Relaxed structures: MgPd

Biaxial strain was applied to MgPd in the (001) plane. Positive strain is tensile. The atoms and the rest of the lattice relaxed, so that the only stress is the imposed one.

MgPd (Pm-3m), relaxed in RPBE (VASP):
{"group": "Pm-3m", "cell": {"a": 3.223}, "sites": [["Mg", "1a", 0, 0, 0], ["Pd", "1b", 0.5, 0.5, 0.5]]}

MgPd (Pm-3m), -1% biaxial strain in the (001) plane, relaxed in r2SCAN (our DFT code):
{"group": "P4/mmm", "cell": {"a": 3.126, "c": 3.244}, "sites": [["Mg", "1a", 0, 0, 0], ["Pd", "1d", 0.5, 0.5, 0.5]]}

MgPd (Pm-3m), -1% biaxial strain in the (001) plane, relaxed in PBEsol (our DFT code):
{"group": "P4/mmm", "cell": {"a": 3.113, "c": 3.235}, "sites": [["Mg", "1a", 0, 0, 0], ["Pd", "1d", 0.5, 0.5, 0.5]]}

MgPd (Pm-3m), -1% biaxial strain in the (001) plane, relaxed in RPBE (VASP):
{"group": "P4/mmm", "cell": {"a": 3.191, "c": 3.299}, "sites": [["Mg", "1a", 0, 0, 0], ["Pd", "1d", 0.5, 0.5, 0.5]]}

MgPd (Pm-3m), -1% biaxial strain in the (001) plane, relaxed in MS2 (VASP):
{"group": "P4/mmm", "cell": {"a": 3.117, "c": 3.25}, "sites": [["Mg", "1a", 0, 0, 0], ["Pd", "1d", 0.5, 0.5, 0.5]]}

MgPd (Pm-3m), +1% biaxial strain in the (001) plane, relaxed in r2SCAN (our DFT code):
{"group": "P4/mmm", "cell": {"a": 3.189, "c": 3.06}, "sites": [["Mg", "1a", 0, 0, 0], ["Pd", "1d", 0.5, 0.5, 0.5]]}

MgPd (Pm-3m), +1% biaxial strain in the (001) plane, relaxed in PBEsol (our DFT code):
{"group": "P4/mmm", "cell": {"a": 3.176, "c": 3.047}, "sites": [["Mg", "1a", 0, 0, 0], ["Pd", "1d", 0.5, 0.5, 0.5]]}

MgPd (Pm-3m), +1% biaxial strain in the (001) plane, relaxed in RPBE (VASP):
{"group": "P4/mmm", "cell": {"a": 3.255, "c": 3.12}, "sites": [["Mg", "1a", 0, 0, 0], ["Pd", "1d", 0.5, 0.5, 0.5]]}

MgPd (Pm-3m), +1% biaxial strain in the (001) plane, relaxed in MS2 (VASP):
{"group": "P4/mmm", "cell": {"a": 3.18, "c": 3.048}, "sites": [["Mg", "1a", 0, 0, 0], ["Pd", "1d", 0.5, 0.5, 0.5]]}

MgPd (Pm-3m), +2% biaxial strain in the (001) plane, relaxed in r2SCAN (our DFT code):
{"group": "P4/mmm", "cell": {"a": 3.22, "c": 3.038}, "sites": [["Mg", "1a", 0, 0, 0], ["Pd", "1d", 0.5, 0.5, 0.5]]}

MgPd (Pm-3m), +2% biaxial strain in the (001) plane, relaxed in PBEsol (our DFT code):
{"group": "P4/mmm", "cell": {"a": 3.208, "c": 3.023}, "sites": [["Mg", "1a", 0, 0, 0], ["Pd", "1d", 0.5, 0.5, 0.5]]}

MgPd (Pm-3m), +2% biaxial strain in the (001) plane, relaxed in RPBE (VASP):
{"group": "P4/mmm", "cell": {"a": 3.288, "c": 3.099}, "sites": [["Mg", "1a", 0, 0, 0], ["Pd", "1d", 0.5, 0.5, 0.5]]}

MgPd (Pm-3m), +2% biaxial strain in the (001) plane, relaxed in MS2 (VASP):
{"group": "P4/mmm", "cell": {"a": 3.211, "c": 3.028}, "sites": [["Mg", "1a", 0, 0, 0], ["Pd", "1d", 0.5, 0.5, 0.5]]}

MgPd (Pm-3m), +2% biaxial strain in the (001) plane, other dimensions held, relaxed in r2SCAN (our DFT code):
{"group": "P4/mmm", "cell": {"a": 3.22, "c": 3.157}, "sites": [["Mg", "1a", 0, 0, 0], ["Pd", "1d", 0.5, 0.5, 0.5]]}

MgPd (Pm-3m), +2% biaxial strain in the (001) plane, other dimensions held, relaxed in PBEsol (our DFT code):
{"group": "P4/mmm", "cell": {"a": 3.208, "c": 3.145}, "sites": [["Mg", "1a", 0, 0, 0], ["Pd", "1d", 0.5, 0.5, 0.5]]}

MgPd (Pm-3m), +2% biaxial strain in the (001) plane, other dimensions held, relaxed in RPBE (VASP):
{"group": "P4/mmm", "cell": {"a": 3.288, "c": 3.223}, "sites": [["Mg", "1a", 0, 0, 0], ["Pd", "1d", 0.5, 0.5, 0.5]]}

MgPd (Pm-3m), +2% biaxial strain in the (001) plane, other dimensions held, relaxed in MS2 (VASP):
{"group": "P4/mmm", "cell": {"a": 3.211, "c": 3.148}, "sites": [["Mg", "1a", 0, 0, 0], ["Pd", "1d", 0.5, 0.5, 0.5]]}
